Crystal record: AgCu2Al4 (R-3m)

AgCu2Al4 was built from AgCu2Sn4 (R-3m) by replacing Sn by Al.

Structure relaxed by r2SCAN in our DFT code. Relaxed separately: PBEsol (our DFT code) and the machine-learned potential PET-OMat-S.

Computing times, on virtual CPUs of a shared AMD EPYC server
Method | k-points | One run
r2SCAN (our DFT code) | 11×11×11 | 79 s on 1 CPU
PBEsol (our DFT code) | 11×11×11 | 64 s on 1 CPU
mBEEF (VASP) | 11×11×11 | not given
r2SCAN+SOC (our DFT code) | 11×11×11 | 74 s on 2 CPUs
HISS (our DFT code) | 9×9×9 | 48 s on 8 CPUs
HSE06 (our DFT code) | 9×9×9 | 41 s on 8 CPUs
PET-OMat-S | n/a | under 1 s on 1 CPU
One run is the wall time to compute the 7-atom cell from scratch, at fixed geometry with those k-points, plus any analysis of its bands, orbitals and charges, which differs between methods.

r2SCAN: This metal's shear constants change too much with the k-mesh or smearing to give. The density of states is a broadened average over interpolated bands, and can be 20% or more from the value at the Fermi level itself.

data_AgCu2Al4
_symmetry_space_group_name_H-M 'R-3m'
_symmetry_Int_Tables_number 166
_cell_length_a 3.966
_cell_length_b 3.966
_cell_length_c 25.54
_cell_angle_alpha 90
_cell_angle_beta 90
_cell_angle_gamma 120
loop_
_atom_site_label
_atom_site_fract_x
_atom_site_fract_y
_atom_site_fract_z
Cu1 0 0 0.1009
Ag1 0 0 0
Al1 0 0 0.1981
Al2 0 0 0.3964

Property | Method and value
Formation energy (eV/atom) | r2SCAN gives −0.067, PBEsol gives −0.074, PET-OMat-S gives −0.073
Volume per atom (Å³) | r2SCAN gives 16.57, PBEsol gives 16.33, PET-OMat-S gives 16.92
Bulk modulus (GPa) | r2SCAN gives 90, PBEsol gives 96, PET-OMat-S gives 81
Density of states at E_F (states/eV per atom) | r2SCAN gives 0.33, PBEsol gives 0.35
Highest phonon at Γ (cm⁻¹) | PBEsol gives 307, PET-OMat-S gives 300

It has no band gap in r2SCAN. It has none in HISS or HSE06 either.

At 0 K, PBEsol finds no imaginary vibration at the zone centre.